Relaxed structures: W4MoC5

In W4MoC5, one W atom in 16 (site 1 of 2) was replaced by Ti, Nb or Ta. All runs used one cell of 40 atoms, in which the atoms and the lattice relaxed.

W4MoC5 (P-6m2), relaxed in HSEsol:
{"group": "P-6m2", "cell": {"a": 2.883, "c": 14.055}, "sites": [["C", "1c", "1/3", "2/3", 0], ["C", "2h", "1/3", "2/3", 0.2003], ["C", "2h", "1/3", "2/3", 0.4007], ["Mo", "1b", 0, 0, 0.5], ["W", "2g", 0, 0, 0.1002], ["W", "2g", 0, 0, 0.3006]]}

Ti substituting for W (site 1 of 2) in W4MoC5 (P-6m2), 1 in 16, relaxed in r2SCAN:
{"group": "P3m1", "cell": {"a": 5.829, "c": 14.145}, "sites": [["C", "1a", 0, 0, 0.0007], ["C", "1a", 0, 0, 0.2002], ["C", "1a", 0, 0, 0.3994], ["C", "1a", 0, 0, 0.6007], ["C", "1a", 0, 0, 0.799], ["C", "3d", 0.0005, 0.5003, 0.4001], ["C", "3d", 0.0006, 0.5003, 0.0001], ["C", "3d", 0.0019, 0.5009, 0.8015], ["C", "3d", 0.0022, 0.5011, 0.598], ["C", "3d", 0.5003, 0.0007, 0.2003], ["Mo", "1c", "2/3", "1/3", 0.5016], ["Mo", "3d", 0.1675, 0.3349, 0.5004], ["Ti", "1c", "2/3", "1/3", 0.6998], ["W", "1c", "2/3", "1/3", 0.0999], ["W", "1c", "2/3", "1/3", 0.3007], ["W", "1c", "2/3", "1/3", 0.8983], ["W", "3d", 0.1665, 0.3331, 0.3006], ["W", "3d", 0.1666, 0.3331, 0.1], ["W", "3d", 0.1666, 0.3333, 0.6995], ["W", "3d", 0.1674, 0.3347, 0.8995]]}

Ti substituting for W (site 1 of 2) in W4MoC5 (P-6m2), 1 in 16, relaxed in PBEsol:
{"group": "P3m1", "cell": {"a": 5.798, "c": 14.097}, "sites": [["C", "1a", 0, 0, 0.0006], ["C", "1a", 0, 0, 0.2003], ["C", "1a", 0, 0, 0.3999], ["C", "1a", 0, 0, 0.6003], ["C", "1a", 0, 0, 0.799], ["C", "3d", 0.0004, 0.5002, 0.4005], ["C", "3d", 0.0005, 0.5002, 0], ["C", "3d", 0.0016, 0.5008, 0.8011], ["C", "3d", 0.0019, 0.5009, 0.598], ["C", "3d", 0.5003, 0.0007, 0.2003], ["Mo", "1c", "2/3", "1/3", 0.5016], ["Mo", "3d", 0.1674, 0.3348, 0.5004], ["Ti", "1c", "2/3", "1/3", 0.6996], ["W", "1c", "2/3", "1/3", 0.0999], ["W", "1c", "2/3", "1/3", 0.3008], ["W", "1c", "2/3", "1/3", 0.8982], ["W", "3d", 0.1666, 0.3331, 0.3008], ["W", "3d", 0.1666, 0.3331, 0.1], ["W", "3d", 0.1667, 0.3334, 0.6994], ["W", "3d", 0.1673, 0.3346, 0.8995]]}

Ti substituting for W (site 1 of 2) in W4MoC5 (P-6m2), 1 in 16, relaxed in HSE06:
{"group": "P3m1", "cell": {"a": 5.798, "c": 14.09}, "sites": [["C", "1a", 0, 0, 0.0007], ["C", "1a", 0, 0, 0.2004], ["C", "1a", 0, 0, 0.3999], ["C", "1a", 0, 0, 0.6002], ["C", "1a", 0, 0, 0.7988], ["C", "3d", 0.0006, 0.5003, 0.0001], ["C", "3d", 0.0007, 0.5004, 0.4006], ["C", "3d", 0.0016, 0.5008, 0.8013], ["C", "3d", 0.0019, 0.501, 0.5974], ["C", "3d", 0.5004, 0.0007, 0.2004], ["Mo", "1c", "2/3", "1/3", 0.5016], ["Mo", "3d", 0.1675, 0.3349, 0.5003], ["Ti", "1c", "2/3", "1/3", 0.6996], ["W", "1c", "2/3", "1/3", 0.1], ["W", "1c", "2/3", "1/3", 0.3009], ["W", "1c", "2/3", "1/3", 0.8982], ["W", "3d", 0.1666, 0.3331, 0.3008], ["W", "3d", 0.1666, 0.3331, 0.1], ["W", "3d", 0.1667, 0.3333, 0.6994], ["W", "3d", 0.1673, 0.3347, 0.8995]]}

Ti substituting for W (site 1 of 2) in W4MoC5 (P-6m2), 1 in 16, relaxed in HSEsol:
{"group": "P3m1", "cell": {"a": 5.77, "c": 14.032}, "sites": [["C", "1a", 0, 0, 0.0007], ["C", "1a", 0, 0, 0.2004], ["C", "1a", 0, 0, 0.4], ["C", "1a", 0, 0, 0.6002], ["C", "1a", 0, 0, 0.7988], ["C", "3d", 0.0006, 0.5003, 0.0001], ["C", "3d", 0.0006, 0.5003, 0.4007], ["C", "3d", 0.0014, 0.5007, 0.8012], ["C", "3d", 0.0017, 0.5008, 0.5975], ["C", "3d", 0.5004, 0.0008, 0.2004], ["Mo", "1c", "2/3", "1/3", 0.5016], ["Mo", "3d", 0.1674, 0.3349, 0.5003], ["Ti", "1c", "2/3", "1/3", 0.6996], ["W", "1c", "2/3", "1/3", 0.0999], ["W", "1c", "2/3", "1/3", 0.3009], ["W", "1c", "2/3", "1/3", 0.8982], ["W", "3d", 0.1666, 0.3331, 0.3008], ["W", "3d", 0.1666, 0.3331, 0.1], ["W", "3d", 0.1667, 0.3333, 0.6994], ["W", "3d", 0.1673, 0.3347, 0.8995]]}

Nb substituting for W (site 1 of 2) in W4MoC5 (P-6m2), 1 in 16, relaxed in r2SCAN:
{"group": "P3m1", "cell": {"a": 5.835, "c": 14.178}, "sites": [["C", "1a", 0, 0, 0.0008], ["C", "1a", 0, 0, 0.2002], ["C", "1a", 0, 0, 0.3993], ["C", "1a", 0, 0, 0.6001], ["C", "1a", 0, 0, 0.7997], ["C", "3d", 0.0005, 0.5003, 0.0005], ["C", "3d", 0.0006, 0.5003, 0.3997], ["C", "3d", 0.0037, 0.5019, 0.802], ["C", "3d", 0.0043, 0.5022, 0.5975], ["C", "3d", 0.5002, 0.0004, 0.2002], ["Mo", "1c", "2/3", "1/3", 0.4996], ["Mo", "3d", 0.1672, 0.3344, 0.4997], ["Nb", "1c", "2/3", "1/3", 0.6995], ["W", "1c", "2/3", "1/3", 0.1002], ["W", "1c", "2/3", "1/3", 0.3003], ["W", "1c", "2/3", "1/3", 0.9001], ["W", "3d", 0.1666, 0.3332, 0.3003], ["W", "3d", 0.1666, 0.3332, 0.1003], ["W", "3d", 0.1666, 0.3332, 0.6996], ["W", "3d", 0.1671, 0.3343, 0.9002]]}

Nb substituting for W (site 1 of 2) in W4MoC5 (P-6m2), 1 in 16, relaxed in PBEsol:
{"group": "P3m1", "cell": {"a": 5.804, "c": 14.129}, "sites": [["C", "1a", 0, 0, 0.0007], ["C", "1a", 0, 0, 0.2003], ["C", "1a", 0, 0, 0.3997], ["C", "1a", 0, 0, 0.5998], ["C", "1a", 0, 0, 0.7996], ["C", "3d", 0.0003, 0.5002, 0.4], ["C", "3d", 0.0004, 0.5002, 0.0004], ["C", "3d", 0.0035, 0.5018, 0.8017], ["C", "3d", 0.0039, 0.502, 0.5975], ["C", "3d", 0.5002, 0.0004, 0.2003], ["Mo", "1c", "2/3", "1/3", 0.4997], ["Mo", "3d", 0.1671, 0.3342, 0.4997], ["Nb", "1c", "2/3", "1/3", 0.6994], ["W", "1c", "2/3", "1/3", 0.1002], ["W", "1c", "2/3", "1/3", 0.3005], ["W", "1c", "2/3", "1/3", 0.9], ["W", "3d", 0.1666, 0.3332, 0.3005], ["W", "3d", 0.1666, 0.3332, 0.1003], ["W", "3d", 0.1667, 0.3333, 0.6995], ["W", "3d", 0.1671, 0.3341, 0.9002]]}

Nb substituting for W (site 1 of 2) in W4MoC5 (P-6m2), 1 in 16, relaxed in HSE06:
{"group": "P3m1", "cell": {"a": 5.805, "c": 14.121}, "sites": [["C", "1a", 0, 0, 0.0008], ["C", "1a", 0, 0, 0.2004], ["C", "1a", 0, 0, 0.3998], ["C", "1a", 0, 0, 0.5995], ["C", "1a", 0, 0, 0.7996], ["C", "3d", 0.0006, 0.5003, 0.0005], ["C", "3d", 0.0009, 0.5004, 0.4002], ["C", "3d", 0.0036, 0.5018, 0.8018], ["C", "3d", 0.0043, 0.5021, 0.597], ["C", "3d", 0.5002, 0.0003, 0.2004], ["Mo", "1c", "2/3", "1/3", 0.4997], ["Mo", "3d", 0.1672, 0.3344, 0.4998], ["Nb", "1c", "2/3", "1/3", 0.6993], ["W", "1c", "2/3", "1/3", 0.1003], ["W", "1c", "2/3", "1/3", 0.3006], ["W", "1c", "2/3", "1/3", 0.9], ["W", "3d", 0.1666, 0.3332, 0.1003], ["W", "3d", 0.1666, 0.3333, 0.6994], ["W", "3d", 0.1666, 0.3333, 0.3005], ["W", "3d", 0.1671, 0.3343, 0.9001]]}

Nb substituting for W (site 1 of 2) in W4MoC5 (P-6m2), 1 in 16, relaxed in HSEsol:
{"group": "P3m1", "cell": {"a": 5.777, "c": 14.064}, "sites": [["C", "1a", 0, 0, 0.0008], ["C", "1a", 0, 0, 0.2004], ["C", "1a", 0, 0, 0.3998], ["C", "1a", 0, 0, 0.5995], ["C", "1a", 0, 0, 0.7996], ["C", "3d", 0.0006, 0.5003, 0.0005], ["C", "3d", 0.0009, 0.5004, 0.4002], ["C", "3d", 0.0036, 0.5018, 0.8017], ["C", "3d", 0.0043, 0.5022, 0.597], ["C", "3d", 0.5002, 0.0003, 0.2004], ["Mo", "1c", "2/3", "1/3", 0.4997], ["Mo", "3d", 0.1672, 0.3344, 0.4997], ["Nb", "1c", "2/3", "1/3", 0.6993], ["W", "1c", "2/3", "1/3", 0.1003], ["W", "1c", "2/3", "1/3", 0.3006], ["W", "1c", "2/3", "1/3", 0.9], ["W", "3d", 0.1666, 0.3332, 0.1003], ["W", "3d", 0.1666, 0.3333, 0.3005], ["W", "3d", 0.1666, 0.3333, 0.6994], ["W", "3d", 0.1671, 0.3342, 0.9002]]}

Ta substituting for W (site 1 of 2) in W4MoC5 (P-6m2), 1 in 16, relaxed in r2SCAN:
{"group": "P3m1", "cell": {"a": 5.834, "c": 14.178}, "sites": [["C", "1a", 0, 0, 0.0007], ["C", "1a", 0, 0, 0.2002], ["C", "1a", 0, 0, 0.3994], ["C", "1a", 0, 0, 0.5999], ["C", "1a", 0, 0, 0.7998], ["C", "3d", 0.0006, 0.5003, 0.0005], ["C", "3d", 0.0006, 0.5003, 0.3996], ["C", "3d", 0.0028, 0.5014, 0.8019], ["C", "3d", 0.0032, 0.5016, 0.5976], ["C", "3d", 0.5002, 0.0003, 0.2002], ["Mo", "1c", "2/3", "1/3", 0.4996], ["Mo", "3d", 0.1672, 0.3345, 0.4998], ["Ta", "1c", "2/3", "1/3", 0.6995], ["W", "1c", "2/3", "1/3", 0.1003], ["W", "1c", "2/3", "1/3", 0.3003], ["W", "1c", "2/3", "1/3", 0.9002], ["W", "3d", 0.1663, 0.3327, 0.6996], ["W", "3d", 0.1666, 0.3332, 0.1003], ["W", "3d", 0.1666, 0.3332, 0.3004], ["W", "3d", 0.1672, 0.3344, 0.9002]]}

Ta substituting for W (site 1 of 2) in W4MoC5 (P-6m2), 1 in 16, relaxed in PBEsol:
{"group": "P3m1", "cell": {"a": 5.804, "c": 14.13}, "sites": [["C", "1a", 0, 0, 0.0007], ["C", "1a", 0, 0, 0.2003], ["C", "1a", 0, 0, 0.3997], ["C", "1a", 0, 0, 0.5997], ["C", "1a", 0, 0, 0.7997], ["C", "3d", 0.0005, 0.5002, 0.4], ["C", "3d", 0.0005, 0.5002, 0.0005], ["C", "3d", 0.0028, 0.5014, 0.8016], ["C", "3d", 0.0032, 0.5016, 0.5975], ["C", "3d", 0.5002, 0.0003, 0.2003], ["Mo", "1c", "2/3", "1/3", 0.4996], ["Mo", "3d", 0.1672, 0.3343, 0.4997], ["Ta", "1c", "2/3", "1/3", 0.6994], ["W", "1c", "2/3", "1/3", 0.1003], ["W", "1c", "2/3", "1/3", 0.3004], ["W", "1c", "2/3", "1/3", 0.9002], ["W", "3d", 0.1664, 0.3329, 0.6995], ["W", "3d", 0.1666, 0.3332, 0.3005], ["W", "3d", 0.1666, 0.3332, 0.1003], ["W", "3d", 0.1671, 0.3343, 0.9002]]}

Ta substituting for W (site 1 of 2) in W4MoC5 (P-6m2), 1 in 16, relaxed in HSE06:
{"group": "P3m1", "cell": {"a": 5.805, "c": 14.123}, "sites": [["C", "1a", 0, 0, 0.0008], ["C", "1a", 0, 0, 0.2004], ["C", "1a", 0, 0, 0.3998], ["C", "1a", 0, 0, 0.5994], ["C", "1a", 0, 0, 0.7997], ["C", "3d", 0.0006, 0.5003, 0.0006], ["C", "3d", 0.0008, 0.5004, 0.4001], ["C", "3d", 0.0029, 0.5015, 0.8019], ["C", "3d", 0.0035, 0.5017, 0.5969], ["C", "3d", 0.5001, 0.0003, 0.2004], ["Mo", "1c", "2/3", "1/3", 0.4995], ["Mo", "3d", 0.1673, 0.3345, 0.4997], ["Ta", "1c", "2/3", "1/3", 0.6993], ["W", "1c", "2/3", "1/3", 0.1003], ["W", "1c", "2/3", "1/3", 0.3005], ["W", "1c", "2/3", "1/3", 0.9002], ["W", "3d", 0.1664, 0.3327, 0.6994], ["W", "3d", 0.1666, 0.3332, 0.1003], ["W", "3d", 0.1666, 0.3332, 0.3005], ["W", "3d", 0.1672, 0.3344, 0.9002]]}

Ta substituting for W (site 1 of 2) in W4MoC5 (P-6m2), 1 in 16, relaxed in HSEsol:
{"group": "P3m1", "cell": {"a": 5.777, "c": 14.066}, "sites": [["C", "1a", 0, 0, 0.0008], ["C", "1a", 0, 0, 0.2004], ["C", "1a", 0, 0, 0.3998], ["C", "1a", 0, 0, 0.5994], ["C", "1a", 0, 0, 0.7997], ["C", "3d", 0.0006, 0.5003, 0.0005], ["C", "3d", 0.0008, 0.5004, 0.4002], ["C", "3d", 0.003, 0.5015, 0.8018], ["C", "3d", 0.0036, 0.5018, 0.5969], ["C", "3d", 0.5001, 0.0003, 0.2004], ["Mo", "1c", "2/3", "1/3", 0.4995], ["Mo", "3d", 0.1672, 0.3345, 0.4997], ["Ta", "1c", "2/3", "1/3", 0.6993], ["W", "1c", "2/3", "1/3", 0.1003], ["W", "1c", "2/3", "1/3", 0.3005], ["W", "1c", "2/3", "1/3", 0.9002], ["W", "3d", 0.1664, 0.3328, 0.6994], ["W", "3d", 0.1666, 0.3332, 0.1003], ["W", "3d", 0.1666, 0.3332, 0.3005], ["W", "3d", 0.1672, 0.3344, 0.9002]]}
